Al2Te2BrI (Cm)

The starting structure is a calculated one from the Open Quantum Materials Database.

How was it computed?
We optimised the atoms and lattice with plane-wave HSE06+D3 in VASP, keeping the symmetry. For comparison we relaxed it with r2SCAN+D3(BJ) (our DFT code) and the machine-learned potential PET-OMat-S+D3(BJ).

Computing times, on virtual CPUs of a shared AMD EPYC server
Method | k-points | One run
HSE06+D3 (VASP) | 3×2×3 | not given
r2SCAN+D3(BJ) (our DFT code) | 6×4×6 | 82 s on 1 CPU
r2SCAN (VASP) | 6×4×6 | not given
DD-r2SCANH (our DFT code) | 3×2×3 | 71 s on 1 CPU
PET-OMat-S+D3(BJ) | n/a | under 1 s on 1 CPU
One run is the wall time to compute the 6-atom cell from scratch, at fixed geometry with those k-points, plus any analysis of its bands, orbitals and charges, which differs between methods. One run of DD-r2SCANH (our DFT code) leaves out the run for its permittivity. Semilocal runs correct the energies, forces and stresses of HSE06+D3 (VASP) for a coarse k-mesh, and a single run's time leaves them out.

Spin-orbit coupling is left out of the properties listed below, though the crystal holds I and Te. The formation energy's elemental references include the Br2 molecule and the I2 molecule. HSE06+D3 (VASP): In tests on layered crystals, this functional mostly had a layer's own lattice within 1%, but put the layers 2 to 3% too far apart. The HSE06+D3 k-mesh is coarse, which can put its gap about 0.1 eV off.

Where are the atoms?
The crystal is monoclinic (Cm). Its primitive cell in extended XYZ format, in Å:
6
Lattice="0 4.1109 0 -1.9424 0 7.2025 7.7465 -2.0555 -1.2057" pbc="T T T"
Al 7.671 2.055 -1.17
Al 5.285 0 0.006
Br -0.635 0 5.448
Te 0.15 2.055 1.709
Te 3.106 2.055 5.538
I 3.796 0 1.991

What does the calculation predict?
Property | Method and value
Band gap (eV) | HSE06+D3 gives 2.69, r2SCAN+D3(BJ) gives 2.22
Formation energy (eV/atom) | r2SCAN+D3(BJ) gives −0.857, PET-OMat-S+D3(BJ) gives −0.733
Volume per atom (Å³) | HSE06+D3 gives 36.62, r2SCAN+D3(BJ) gives 34.83, PET-OMat-S+D3(BJ) gives 33.95
Bulk modulus (GPa) | PET-OMat-S+D3(BJ) gives 14
Harmonic-mean electron mass (m_e) | r2SCAN+D3(BJ) gives 0.351
Harmonic-mean hole mass (m_e) | r2SCAN+D3(BJ) gives 0.59

In HSE06+D3 the valence edge is mainly I p and Te p; the conduction edge is mainly Al s and Te p. The hybrid DD-r2SCANH in our DFT code disagrees on the band gap, giving 3.58 eV.

What is known of its stability?
At 0 K, HSE06+D3 finds no imaginary vibration at the zone centre.